Relaxed structures: In5Al3As8

One point defect at a time was put into In5Al3As8: As vacancy (site 5 of 8); In vacancy (site 4 of 5). The perfect cell has 32 atoms. Its lattice was held, and the atoms relaxed.

In5Al3As8 (Cm), relaxed in PBEsol:
{"group": "Cm", "cell": {"a": 27.451, "b": 4.193, "c": 7.253, "beta": 95.04}, "sites": [["Al", "2a", 0.0298, 0, 0.3451], ["Al", "2a", 0.2805, 0, 0.0973], ["Al", "2a", 0.4079, 0, 0.4646], ["As", "2a", 0.0001, 0, 0.0154], ["As", "2a", 0.1199, 0, 0.3766], ["As", "2a", 0.1241, 0.5, 0.8721], ["As", "2a", 0.2512, 0.5, 0.2384], ["As", "2a", 0.2543, 0, 0.7628], ["As", "2a", 0.3705, 0, 0.1412], ["As", "2a", 0.3817, 0.5, 0.6136], ["As", "2a", 0.4983, 0, 0.4808], ["In", "2a", 0.0286, 0.5, 0.8376], ["In", "2a", 0.1548, 0.5, 0.22], ["In", "2a", 0.1584, 0, 0.7186], ["In", "2a", 0.2855, 0.5, 0.5903], ["In", "2a", 0.4044, 0.5, 0.9755]]}

A neutral As vacancy (site 5 of 8) in In5Al3As8 (Cm), 32-atom cell, relaxed in PBEsol:
31
Lattice="-0.6377 4.1932 7.2254 0.6377 4.1932 -7.2254 -13.7257 -2.0966 -0.0014" pbc="T T T"
As -13.06 2.075 -7.129
As -6.234 4.245 -5.334
Al -12.523 2.087 -4.736
As -10.06 2.107 -4.474
In -4.935 4.505 -2.875
In -9.09 2.177 -2.037
As -6.459 2.398 -1.774
As -6.555 6.323 -1.687
In -12.867 4.127 -1.183
In -12.739 0.006 -1.122
As -10.102 0.038 -0.9
As -10.268 4.2 -0.914
In -2.835 4.134 -0.527
In -2.583 0.023 -0.095
As -0.186 4.148 0.039
Al -6.132 2.103 0.667
Al -6.141 6.348 0.755
As -3.696 2.125 1.007
As -3.662 6.244 0.973
In -9.657 4.188 1.613
In -9.527 -0.009 1.657
As -7.01 4.211 1.752
Al -13.238 1.994 2.442
As -10.749 2.059 2.705
Al -2.695 5.835 3.154
Al -3.075 2.055 3.376
As -0.544 2.007 3.496
As -0.315 6.239 3.503
In -6.406 4.329 4.335
As -3.761 4.144 4.524
In -9.824 2.077 5.171

A neutral In vacancy (site 4 of 5) in In5Al3As8 (Cm), 32-atom cell, relaxed in PBEsol:
31
Lattice="-0.6377 4.1932 7.2254 0.6377 4.1932 -7.2254 -13.7257 -2.0966 -0.0014" pbc="T T T"
As -13.088 2.096 -7.141
Al -12.496 2.1 -4.755
As -10.01 2.113 -4.516
Al -2.184 2.094 -3.895
In -5.515 4.208 -2.874
As -2.886 4.194 -2.716
In -9.17 2.099 -2.031
As -6.562 2.098 -1.678
As -6.644 6.285 -1.688
In -12.944 0.11 -1.139
In -12.949 4.08 -1.133
As -10.299 0.022 -0.924
As -10.305 4.17 -0.921
In -2.632 -0.007 -0.085
As -0.545 4.188 0.02
Al -5.966 2.124 0.738
Al -5.985 6.274 0.724
As -3.518 6.081 0.948
As -3.502 2.29 0.965
In -9.521 0.007 1.571
In -9.586 4.194 1.584
As -6.875 0.007 1.772
As -6.949 4.195 1.75
Al -13.238 2.096 2.336
As -10.734 2.085 2.637
Al -2.808 2.101 3.344
As -0.327 2.106 3.472
As -0.334 6.283 3.464
In -6.226 4.177 4.301
As -3.598 4.191 4.485
In -9.922 2.094 5.153
